Relaxed structures: Cu4SnP10

In Cu4SnP10, one P atom in 20 (site 1 of 4) was replaced by O, Ge or Se. All runs used one cell of 30 atoms, in which the atoms and the lattice relaxed.

O substituting for P (site 1 of 4) in Cu4SnP10 (R3m), 1 in 20, relaxed in r2SCAN:
30
Lattice="-7.2829 0 0 -3.6414 6.2303 0.0141 -3.6414 2.0502 -11.7156" pbc="T T T"
P -9.052 5.162 -11.706
P -5.514 5.162 -11.706
P -9.069 3.117 -10.959
P -5.496 3.117 -10.959
P -7.283 6.235 -10.948
Sn -10.924 6.222 -9.998
P -9.074 3.108 -8.784
P -5.492 3.108 -8.784
P -7.283 6.181 -8.74
Cu -10.924 4.166 -8.113
Cu -12.714 7.231 -8.057
Cu -9.135 7.231 -8.057
P -7.283 4.105 -8.042
P -10.924 4.196 -5.885
Cu -7.283 4.04 -5.765
P -12.648 7.207 -5.82
P -9.2 7.207 -5.82
P -9.115 5.151 -5.095
P -5.451 5.151 -5.095
P -7.283 1.957 -4.903
Sn -3.641 2.033 -4.278
O -7.283 1.625 -3.245
P -9.142 5.253 -2.927
P -5.424 5.253 -2.927
P -10.924 6.377 -2.338
Cu -7.283 6.352 -2.26
Cu -4.909 3.195 -2.171
Cu -2.373 3.195 -2.171
Cu -7.283 0.092 -0.078
P -3.641 0.063 -0.016

O substituting for P (site 1 of 4) in Cu4SnP10 (R3m), 1 in 20, relaxed in PBEsol:
30
Lattice="-7.2114 0 0 -3.6057 6.1443 0.0086 -3.6057 2.0321 -11.6644" pbc="T T T"
P -8.994 3.077 -10.891
P -5.429 3.077 -10.891
P -7.211 6.173 -10.901
Sn -10.817 6.145 -10.012
P -9.008 3.056 -8.716
P -5.414 3.056 -8.716
P -7.211 6.123 -8.689
Cu -10.817 4.235 -8.095
P -7.211 4.052 -7.994
Cu -12.487 7.069 -8.049
Cu -9.147 7.069 -8.049
P -10.817 4.154 -5.876
P -12.518 7.117 -5.819
P -9.116 7.117 -5.819
Cu -7.211 3.993 -5.748
P -9.011 5.081 -5.056
P -5.411 5.081 -5.056
P -7.211 1.953 -4.866
Sn -3.606 2.02 -4.31
O -7.211 1.632 -3.196
P -9.025 5.167 -2.887
P -5.398 5.167 -2.887
P -10.817 6.28 -2.305
Cu -7.211 6.402 -2.267
Cu -4.86 3.083 -2.186
Cu -2.352 3.083 -2.186
Cu -7.211 0.091 -0.074
P -3.606 0.068 -0.033
P -5.363 3.07 -0.012
P -1.848 3.07 -0.012

Ge substituting for P (site 1 of 4) in Cu4SnP10 (R3m), 1 in 20, relaxed in r2SCAN:
30
Lattice="-7.2633 0 0 -3.6317 6.2867 -0.0134 -3.6317 2.1209 -11.9227" pbc="T T T"
Cu -7.263 8.384 -11.914
P -9.057 3.166 -11.16
P -5.47 3.166 -11.16
P -7.263 6.277 -11.132
Sn -10.895 6.3 -10.265
P -9.039 3.182 -8.975
P -5.487 3.182 -8.975
P -7.263 6.257 -8.965
Cu -10.895 4.159 -8.224
P -7.263 4.208 -8.239
Cu -12.741 7.369 -8.239
Cu -9.049 7.369 -8.239
Cu -7.263 4.229 -5.993
P -10.895 4.268 -5.982
P -12.649 7.322 -6.001
P -9.141 7.322 -6.001
P -7.263 2.108 -5.237
P -9.101 5.269 -5.203
P -5.426 5.269 -5.203
Sn -3.632 2.109 -4.323
P -9.115 5.254 -3.008
P -5.412 5.254 -3.008
Ge -7.263 2.21 -2.917
Cu -9.369 3.136 -2.271
Cu -5.157 3.136 -2.271
Cu -7.263 6.273 -2.269
P -10.895 6.261 -2.242
P -3.632 0.041 -0.013
P -5.377 3.102 -0.019
P -1.886 3.102 -0.019

Ge substituting for P (site 1 of 4) in Cu4SnP10 (R3m), 1 in 20, relaxed in PBEsol:
30
Lattice="-7.1752 0 0 -3.5876 6.1889 -0.0071 -3.5876 2.0762 -11.8426" pbc="T T T"
Cu -7.175 8.249 -11.82
P -8.956 3.107 -11.071
P -5.394 3.107 -11.071
P -7.175 6.185 -11.027
Sn -10.763 6.198 -10.216
P -8.952 3.11 -8.887
P -5.399 3.11 -8.887
P -7.175 6.182 -8.863
P -7.175 4.131 -8.158
Cu -10.763 4.238 -8.205
Cu -12.448 7.164 -8.216
Cu -9.078 7.164 -8.216
P -10.763 4.189 -5.961
P -12.484 7.193 -5.979
P -9.042 7.193 -5.979
Cu -7.175 4.152 -5.943
P -7.175 2.074 -5.164
P -8.981 5.163 -5.14
P -5.37 5.163 -5.14
Sn -3.588 2.044 -4.359
P -8.975 5.146 -2.944
P -5.376 5.146 -2.944
Ge -7.175 2.214 -2.841
Cu -9.369 3.007 -2.268
Cu -4.981 3.007 -2.268
Cu -7.175 6.376 -2.297
P -10.763 6.154 -2.196
P -3.588 0.048 -0.04
P -5.316 3.07 -0.034
P -1.86 3.07 -0.034

Se substituting for P (site 1 of 4) in Cu4SnP10 (R3m), 1 in 20, relaxed in r2SCAN:
30
Lattice="-7.2738 0 0 -3.6369 6.3104 -0.0168 -3.6369 2.1353 -11.8594" pbc="T T T"
P -9.04 5.257 -11.859
P -5.508 5.257 -11.859
Cu -7.274 8.434 -11.845
P -9.06 3.194 -11.102
P -5.488 3.194 -11.102
P -7.274 6.307 -11.087
Sn -10.911 6.342 -10.132
P -9.06 3.203 -8.917
P -5.488 3.203 -8.917
P -7.274 6.3 -8.908
Cu -10.911 4.23 -8.215
P -7.274 4.236 -8.204
Cu -12.739 7.402 -8.205
Cu -9.083 7.402 -8.205
Cu -7.274 4.249 -5.953
P -10.911 4.283 -5.975
P -12.684 7.337 -5.962
P -9.137 7.337 -5.962
P -7.274 2.119 -5.283
P -9.128 5.284 -5.188
P -5.42 5.284 -5.188
Sn -3.637 2.123 -4.273
P -9.102 5.276 -2.999
P -5.445 5.276 -2.999
Se -7.274 2.116 -2.949
Cu -7.274 6.362 -2.287
Cu -9.369 3.166 -2.25
Cu -5.179 3.166 -2.25
P -10.911 6.191 -2.218
P -3.637 0.04 -0.011

Se substituting for P (site 1 of 4) in Cu4SnP10 (R3m), 1 in 20, relaxed in PBEsol:
30
Lattice="-7.1999 0 0 -3.6 6.2243 -0.0157 -3.6 2.1043 -11.8037" pbc="T T T"
Cu -3.6 2.104 -11.768
P -8.976 3.149 -11.035
P -5.424 3.149 -11.035
P -7.2 6.238 -11.023
Sn -10.8 6.258 -10.116
P -8.987 3.149 -8.85
P -5.413 3.149 -8.85
P -7.2 6.24 -8.844
Cu -10.8 4.282 -8.193
Cu -12.511 7.242 -8.189
Cu -9.089 7.242 -8.189
P -7.2 4.178 -8.148
P -10.8 4.213 -5.961
P -12.553 7.227 -5.958
P -9.047 7.227 -5.958
Cu -7.2 4.192 -5.919
P -7.2 2.094 -5.241
P -9.027 5.196 -5.141
P -5.373 5.196 -5.141
Sn -3.6 2.074 -4.306
P -8.983 5.191 -2.952
P -5.417 5.191 -2.952
Se -7.2 2.103 -2.907
Cu -7.2 6.417 -2.298
Cu -9.37 3.061 -2.25
Cu -5.029 3.061 -2.25
P -10.8 6.11 -2.187
P -3.6 0.04 -0.03
P -5.353 3.091 -0.016
P -1.847 3.091 -0.016
